Relaxed structures: MoSi

The amount of Bi in MoSi was varied, by putting it in place of one Si atom in cells of 32, 16 and 8 atoms. In each cell the atoms and the lattice relaxed.

MoSi (P213), relaxed in optB88-vdW (Quantum ESPRESSO):
{"group": "P2_13", "cell": {"a": 4.899}, "sites": [["Mo", "4a", 0.1365, 0.1365, 0.1365], ["Si", "4a", 0.1524, 0.3476, 0.6524]]}

MoSi (P213), relaxed in SCAN (GPAW):
{"group": "P2_13", "cell": {"a": 4.848}, "sites": [["Mo", "4a", 0.137, 0.137, 0.137], ["Si", "4a", 0.1516, 0.3484, 0.6516]]}

Bi substituting for Si in MoSi (P213), 6.25% Bi, relaxed in r2SCAN (VASP):
{"group": "R3", "cell": {"a": 13.817, "c": 8.557}, "sites": [["Bi", "3a", 0, 0, 0.5975], ["Mo", "3a", 0, 0, 0.9062], ["Mo", "9b", 0.0439, 0.7068, 0.703], ["Mo", "9b", 0.0468, 0.2123, 0.7082], ["Mo", "9b", 0.1331, 0.0053, 0.3551], ["Mo", "9b", 0.1591, 0.4554, 0.705], ["Mo", "9b", 0.1683, 0.8314, 0.223], ["Si", "9b", 0.0007, 0.5025, 0.6007], ["Si", "9b", 0.0181, 0.8792, 0.1324], ["Si", "9b", 0.0207, 0.3857, 0.1355], ["Si", "9b", 0.0361, 0.8143, 0.4613], ["Si", "9b", 0.1853, 0.72, 0.4746]]}

Bi substituting for Si in MoSi (P213), 6.25% Bi, relaxed in PBEsol (VASP):
{"group": "R3", "cell": {"a": 13.751, "c": 8.514}, "sites": [["Bi", "3a", 0, 0, 0.5973], ["Mo", "3a", 0, 0, 0.9062], ["Mo", "9b", 0.0443, 0.7062, 0.7028], ["Mo", "9b", 0.0473, 0.2117, 0.7081], ["Mo", "9b", 0.1335, 0.0065, 0.3555], ["Mo", "9b", 0.1582, 0.4547, 0.7049], ["Mo", "9b", 0.1682, 0.8314, 0.223], ["Si", "9b", 0.0007, 0.5024, 0.6002], ["Si", "9b", 0.018, 0.8794, 0.1328], ["Si", "9b", 0.0204, 0.3856, 0.1355], ["Si", "9b", 0.0361, 0.8146, 0.4616], ["Si", "9b", 0.1853, 0.7198, 0.4743]]}

Bi substituting for Si in MoSi (P213), 12.5% Bi, relaxed in r2SCAN (VASP):
{"group": "R3", "cell": {"a": 6.947, "c": 17.407}, "sites": [["Bi", "3a", 0, 0, 0.4237], ["Mo", "3a", 0, 0, 0.0703], ["Mo", "3a", 0, 0, 0.5788], ["Mo", "9b", 0.0718, 0.4004, 0.9707], ["Mo", "9b", 0.0934, 0.426, 0.478], ["Si", "3a", 0, 0, 0.9266], ["Si", "9b", 0.0389, 0.7791, 0.1928], ["Si", "9b", 0.0409, 0.7691, 0.6921]]}

Bi substituting for Si in MoSi (P213), 12.5% Bi, relaxed in PBEsol (VASP):
{"group": "R3", "cell": {"a": 6.912, "c": 17.3}, "sites": [["Bi", "3a", 0, 0, 0.4236], ["Mo", "3a", 0, 0, 0.0703], ["Mo", "3a", 0, 0, 0.5785], ["Mo", "9b", 0.0741, 0.3995, 0.9708], ["Mo", "9b", 0.0942, 0.4244, 0.478], ["Si", "3a", 0, 0, 0.9262], ["Si", "9b", 0.0386, 0.777, 0.1929], ["Si", "9b", 0.0399, 0.7692, 0.6921]]}

Bi substituting for Si in MoSi (P213), 25% Bi, relaxed in r2SCAN (VASP):
{"group": "R3", "cell": {"a": 7.023, "c": 8.997}, "sites": [["Bi", "3a", 0, 0, 0.6507], ["Mo", "3a", 0, 0, 0.3438], ["Mo", "9b", 0.0102, 0.7502, 0.8888], ["Si", "9b", 0.0418, 0.258, 0.113]]}

Bi substituting for Si in MoSi (P213), 25% Bi, relaxed in PBEsol (VASP):
{"group": "R3", "cell": {"a": 6.977, "c": 8.939}, "sites": [["Bi", "3a", 0, 0, 0.6505], ["Mo", "3a", 0, 0, 0.344], ["Mo", "9b", 0.0067, 0.7493, 0.8885], ["Si", "9b", 0.0413, 0.2596, 0.1133]]}

Bi substituting for Si in MoSi (P213), 25% Bi, relaxed in optB88-vdW (Quantum ESPRESSO):
{"group": "R3", "cell": {"a": 7.082, "c": 9.07}, "sites": [["Bi", "3a", 0, 0, 0.6514], ["Mo", "3a", 0, 0, 0.3431], ["Mo", "9b", 0.0116, 0.7502, 0.8891], ["Si", "9b", 0.0425, 0.2601, 0.1128]]}

Bi substituting for Si in MoSi (P213), 25% Bi, relaxed in SCAN (GPAW):
{"group": "R3", "cell": {"a": 6.998, "c": 8.956}, "sites": [["Bi", "3a", 0, 0, 0.6511], ["Mo", "3a", 0, 0, 0.3438], ["Mo", "9b", 0.0102, 0.7496, 0.889], ["Si", "9b", 0.0417, 0.259, 0.1127]]}
